Relaxed structures: In4GaAl3P8

One point defect at a time was put into In4GaAl3P8: P-on-In antisite (site 2 of 3); In vacancy (site 3 of 3). The perfect cell has 32 atoms. Its lattice was held, and the atoms relaxed.

In4GaAl3P8 (Cm), relaxed in r2SCAN:
{"group": "Cm", "cell": {"a": 13.916, "b": 8.044, "c": 6.963, "beta": 109.41}, "sites": [["Al", "2a", 0.2483, 0, 0.4943], ["Al", "4b", 0.2501, 0.2462, 0.9996], ["Ga", "2a", 0.0023, 0, 0.0051], ["In", "2a", 0.2532, 0.5, 0.5062], ["In", "2a", 0.4974, 0, 0.9949], ["In", "4b", 0.4995, 0.2546, 0.5011], ["P", "2a", 0.0627, 0.5, 0.3781], ["P", "2a", 0.0682, 0, 0.3623], ["P", "2a", 0.3022, 0, 0.8607], ["P", "2a", 0.3172, 0.5, 0.8987], ["P", "4b", 0.0678, 0.238, 0.8862], ["P", "4b", 0.3069, 0.2379, 0.363]]}

In4GaAl3P8 (Cm), relaxed in PBEsol:
{"group": "Cm", "cell": {"a": 13.868, "b": 8.017, "c": 6.941, "beta": 109.44}, "sites": [["Al", "2a", 0.2485, 0, 0.4947], ["Al", "4b", 0.2502, 0.2465, 0.9994], ["Ga", "2a", 0.0021, 0, 0.0046], ["In", "2a", 0.2532, 0.5, 0.5063], ["In", "2a", 0.4974, 0, 0.9948], ["In", "4b", 0.4995, 0.2547, 0.5012], ["P", "2a", 0.0626, 0.5, 0.378], ["P", "2a", 0.068, 0, 0.3623], ["P", "2a", 0.3023, 0, 0.8612], ["P", "2a", 0.3173, 0.5, 0.8981], ["P", "4b", 0.0676, 0.2381, 0.8861], ["P", "4b", 0.307, 0.2384, 0.3633]]}

In4GaAl3P8 (Cm), relaxed in r2SCAN+rVV10:
{"group": "Cm", "cell": {"a": 13.877, "b": 8.022, "c": 6.944, "beta": 109.41}, "sites": [["Al", "2a", 0.2484, 0, 0.4944], ["Al", "4b", 0.2501, 0.2463, 0.9994], ["Ga", "2a", 0.0022, 0, 0.0049], ["In", "2a", 0.2534, 0.5, 0.5064], ["In", "2a", 0.4974, 0, 0.9949], ["In", "4b", 0.4994, 0.2548, 0.5012], ["P", "2a", 0.0628, 0.5, 0.3783], ["P", "2a", 0.0681, 0, 0.3622], ["P", "2a", 0.3022, 0, 0.8607], ["P", "2a", 0.3173, 0.5, 0.8987], ["P", "4b", 0.0678, 0.2379, 0.8863], ["P", "4b", 0.3068, 0.2379, 0.3629]]}

A neutral P-on-In antisite (site 2 of 3) in In4GaAl3P8 (Cm), 32-atom cell, relaxed in r2SCAN:
32
Lattice="0 -8.0443 0 -4.6414 4.0222 -6.5693 9.2745 -4.0222 -6.5634" pbc="T T T"
In 3.466 -1.976 -9.87
In 3.517 -6.066 -9.849
Al 6.921 -4.034 -9.813
Al 0.038 0.061 -9.78
P 5.894 -5.99 -8.957
P 2.316 -4.03 -9.022
P 5.823 -2.116 -8.938
P -1.099 -1.784 -8.913
P 2.231 0.031 -8.914
P -1.107 1.971 -8.933
Al 5.803 -6.004 -6.565
Al -1.158 -1.931 -6.57
Al -1.207 2.019 -6.555
Ga 2.277 -8.007 -6.545
In 2.339 -4.01 -6.491
Al 5.763 -2.025 -6.548
P 4.613 -8.017 -5.859
P 8.098 -5.98 -5.87
P -2.356 -3.981 -5.931
P 8.042 -10.161 -5.817
P 1.105 -1.9 -5.804
P 1.032 -6.083 -5.714
P -2.229 0.024 -5.653
P 4.757 -4.019 -5.633
In -2.308 -4.094 -3.364
In 4.576 -7.942 -3.269
P 1.184 -6.18 -3.339
In 1.179 -2.023 -3.287
P 0.135 -4.288 -2.631
P -0.153 0.002 -2.434
In 0.051 -4.101 -0.051
Ga -0.046 0.011 -0.073

A neutral P-on-In antisite (site 2 of 3) in In4GaAl3P8 (Cm), 32-atom cell, relaxed in PBEsol:
32
Lattice="0 -8.0171 0 -4.6236 4.0086 -6.546 9.2444 -4.0086 -6.544" pbc="T T T"
In 3.502 -6.051 -9.816
Al 6.911 -4.022 -9.775
In 3.46 -1.97 -9.842
Al 0.026 0.061 -9.76
P 2.304 -4.014 -8.999
P 5.876 -5.978 -8.934
P 5.807 -2.108 -8.91
P -1.148 -1.787 -8.905
P 2.215 0.02 -8.889
P -1.106 1.966 -8.905
Ga 2.267 -7.975 -6.527
Al 5.784 -5.986 -6.547
In 2.331 -3.993 -6.479
Al 5.746 -2.015 -6.526
Al -1.167 -1.93 -6.545
Al -1.189 2.016 -6.526
P -2.346 -3.97 -5.901
P 8.021 -10.125 -5.798
P 4.592 -7.99 -5.844
P 8.073 -5.963 -5.849
P 1.097 -1.893 -5.794
P 1.051 -6.055 -5.695
P 4.739 -4.006 -5.624
P -2.214 0.027 -5.63
In 4.555 -7.921 -3.269
P 1.208 -6.151 -3.31
In -2.282 -4.086 -3.345
In 1.169 -2.01 -3.279
P 0.151 -4.262 -2.608
P -0.133 0.008 -2.413
Ga -0.044 0.005 -0.062
In 0.056 -4.083 -0.044

A neutral P-on-In antisite (site 2 of 3) in In4GaAl3P8 (Cm), 32-atom cell, relaxed in r2SCAN+rVV10:
32
Lattice="0 -8.0218 0 -4.6283 4.0109 -6.5515 9.2484 -4.0109 -6.5457" pbc="T T T"
In 3.511 -6.05 -9.823
Al 6.899 -4.021 -9.786
In 3.456 -1.969 -9.847
Al 0.038 0.067 -9.754
P 2.309 -4.019 -8.998
P 5.882 -5.977 -8.933
P 5.804 -2.109 -8.911
P -1.101 -1.77 -8.886
P 2.225 0.031 -8.889
P -1.105 1.971 -8.91
Ga 2.27 -7.983 -6.527
Al 5.787 -5.987 -6.547
In 2.332 -4 -6.472
Al 5.743 -2.017 -6.527
Al -1.156 -1.923 -6.548
Al -1.206 2.017 -6.537
P 8.079 -5.965 -5.859
P -2.351 -3.966 -5.915
P 8.018 -10.132 -5.802
P 4.597 -7.992 -5.842
P 1.102 -1.895 -5.787
P 1.028 -6.067 -5.699
P 4.744 -4.008 -5.617
P -2.224 0.027 -5.636
In -2.298 -4.086 -3.356
In 4.56 -7.911 -3.259
P 1.189 -6.179 -3.333
In 1.174 -2.023 -3.277
P 0.141 -4.29 -2.627
P -0.153 0.002 -2.428
In 0.053 -4.093 -0.055
Ga -0.046 0.013 -0.072

A neutral In vacancy (site 3 of 3) in In4GaAl3P8 (Cm), 32-atom cell, spin-polarized, relaxed in r2SCAN:
31
Lattice="0 -8.0443 0 -4.6414 4.0222 -6.5693 9.2745 -4.0222 -6.5634" pbc="T T T"
In 3.548 -6.069 -9.927
In 3.548 -1.975 -9.927
In 0.019 -4.022 -9.849
Al 0.094 0 -9.752
P 5.979 -6.11 -9.107
P 5.979 -1.934 -9.107
P 2.423 -4.022 -9.007
P 2.291 0 -8.886
P -1.046 -1.918 -8.848
P -1.046 1.918 -8.848
Al 5.89 -10.031 -6.629
Al 5.89 -6.057 -6.629
Ga 9.213 -4.022 -6.559
Ga 2.321 -8.044 -6.454
In 2.43 -4.022 -6.474
Al -1.053 -6.059 -6.432
Al -1.053 -1.985 -6.432
P 8.165 -10.035 -5.919
P 4.685 -8.044 -5.874
P 8.165 -6.054 -5.919
P -2.36 -4.022 -5.66
P 4.883 -4.022 -5.686
P -2.15 0 -5.67
P 1.182 -6.067 -5.598
P 1.182 -1.977 -5.598
P -2.202 -4.022 -3.361
Al -2.21 0 -3.282
In 1.104 -5.823 -2.983
In 1.104 -2.221 -2.983
P -0.023 0 -2.345
In 0.252 -4.022 -0.489

A neutral In vacancy (site 3 of 3) in In4GaAl3P8 (Cm), 32-atom cell, spin-polarized, relaxed in PBEsol:
31
Lattice="0 -8.0171 0 -4.6236 4.0086 -6.546 9.2444 -4.0086 -6.544" pbc="T T T"
In 3.546 -6.048 -9.891
In 3.546 -1.969 -9.891
In 0.008 -4.009 -9.822
Al 0.092 0 -9.726
P 5.973 -6.096 -9.08
P 5.973 -1.921 -9.08
P 2.41 -4.009 -8.98
P 2.29 0 -8.858
P -1.053 -1.91 -8.82
P -1.053 1.91 -8.82
Al 5.871 -9.999 -6.616
Al 5.871 -6.035 -6.616
In 2.427 -4.009 -6.455
Ga 9.193 -4.009 -6.534
Ga 2.313 -8.017 -6.434
Al -1.055 -6.029 -6.406
Al -1.055 -1.988 -6.406
P 8.143 -10 -5.899
P 4.667 -8.017 -5.856
P 8.143 -6.034 -5.899
P 4.869 -4.009 -5.67
P 1.181 -6.044 -5.581
P -2.35 -4.009 -5.635
P 1.181 -1.973 -5.581
P -2.142 0 -5.646
P -2.162 -4.009 -3.344
Al -2.209 0 -3.257
In 1.092 -5.787 -2.988
In 1.092 -2.23 -2.988
P -0.015 0 -2.337
In 0.246 -4.009 -0.462

A neutral In vacancy (site 3 of 3) in In4GaAl3P8 (Cm), 32-atom cell, spin-polarized, relaxed in r2SCAN+rVV10:
31
Lattice="0 -8.0218 0 -4.6283 4.0109 -6.5515 9.2484 -4.0109 -6.5457" pbc="T T T"
In 3.539 -6.054 -9.901
In 3.539 -1.968 -9.901
In 0.015 -4.011 -9.825
Al 0.093 0 -9.728
P 5.966 -6.096 -9.083
P 5.966 -1.926 -9.083
P 2.416 -4.011 -8.983
P 2.285 0 -8.857
P -1.046 -1.912 -8.826
P -1.046 1.912 -8.826
Al 5.874 -10.002 -6.613
Al 5.874 -6.041 -6.613
In 2.425 -4.011 -6.457
Ga 9.188 -4.011 -6.542
Ga 2.311 -8.022 -6.431
Al -1.052 -6.04 -6.415
Al -1.052 -1.982 -6.415
P 8.145 -10.004 -5.904
P 4.669 -8.022 -5.859
P 8.145 -6.04 -5.904
P 4.872 -4.011 -5.671
P -2.147 0 -5.656
P 1.178 -6.048 -5.578
P -2.354 -4.011 -5.645
P 1.178 -1.973 -5.578
P -2.183 -4.011 -3.35
Al -2.203 0 -3.272
In 1.094 -5.796 -2.972
In 1.094 -2.226 -2.972
P -0.017 0 -2.341
In 0.252 -4.011 -0.494
